Relaxed structures: TaNbCTe

Films of TaNbCTe with (100) faces were cut to different thicknesses. Each has the bulk's composition, and bare surfaces. Indices refer to the conventional cell of the ordered crystal (Imm2). The in-plane lattice was held at the bulk's, and all atoms relaxed.

The (100) surface of TaNbCTe (Imm2), 4.8 Å film, relaxed in PBE (VASP):
12
Lattice="3.3217 0 0 0 12.4957 0 0 0 16.1977" pbc="T T F"
Te 1.661 4.15 5.809
Ta 0 6.326 6.709
Nb 1.661 8.579 6.715
C 0 1.502 7.265
Ta 1.661 0.521 8.099
Nb 0 3.41 8.099
C 1.661 6.951 8.099
Te 0 10.533 8.099
C 0 1.502 8.933
Ta 0 6.326 9.489
Nb 1.661 8.579 9.483
Te 1.661 4.15 10.389

The (100) surface of TaNbCTe (Imm2), 6.4 Å film, relaxed in PBE (VASP):
16
Lattice="3.3217 0 0 0 12.4957 0 0 0 17.7966" pbc="T T F"
Nb 1.661 8.347 6.439
Te 1.661 4.037 6.455
Te 0 10.673 6.848
Ta 0 6.243 7.113
C 0 1.482 7.912
Ta 1.661 0.276 8.046
C 1.661 7.323 8.348
Nb 0 3.305 8.835
Nb 1.661 9.553 8.962
C 0 1.075 9.449
Ta 0 6.523 9.75
C 1.661 7.73 9.885
Ta 1.661 12.49 10.684
Te 1.661 4.425 10.948
Te 0 10.285 11.342
Nb 0 2.099 11.358

The (100) surface of TaNbCTe (Imm2), 8.0 Å film, relaxed in PBE (VASP):
20
Lattice="3.3217 0 0 0 12.4957 0 0 0 19.3955" pbc="T T F"
Te 1.661 4.196 5.858
Nb 1.661 8.509 6.541
Ta 0 6.366 6.861
C 0 1.114 7.043
Te 0 10.445 7.818
Nb 0 2.891 7.921
Ta 1.661 0.504 8.171
C 1.661 7.279 8.183
C 0 1.426 9.698
Te 1.661 4.349 9.698
Ta 0 6.777 9.698
Nb 1.661 9.055 9.698
Ta 1.661 0.504 11.225
C 1.661 7.279 11.212
Nb 0 2.891 11.475
Te 0 10.445 11.578
C 0 1.114 12.352
Ta 0 6.366 12.535
Nb 1.661 8.509 12.854
Te 1.661 4.196 13.538

The (100) surface of TaNbCTe (Imm2), 9.6 Å film, relaxed in PBE (VASP):
24
Lattice="3.3217 0 0 0 12.4957 0 0 0 20.9943" pbc="T T F"
Te 1.661 4.182 5.94
Nb 1.661 8.308 6.536
C 0 1.142 7.014
Ta 0 6.282 7.154
Te 0 10.382 7.572
Ta 1.661 0.453 8.048
Nb 0 2.883 7.97
C 1.661 7.274 8.384
Nb 1.661 9.132 9.567
C 0 1.32 9.682
Te 1.661 4.373 9.749
Ta 0 6.797 10.015
Ta 1.661 0.549 10.979
Te 0 10.621 11.245
C 1.661 7.568 11.312
Nb 0 2.884 11.427
C 0 1.027 12.611
Ta 0 6.701 12.946
Nb 1.661 9.131 13.024
Te 1.661 4.135 13.422
Ta 1.661 0.035 13.84
C 1.661 7.39 13.98
Nb 0 2.06 14.458
Te 0 10.43 15.054
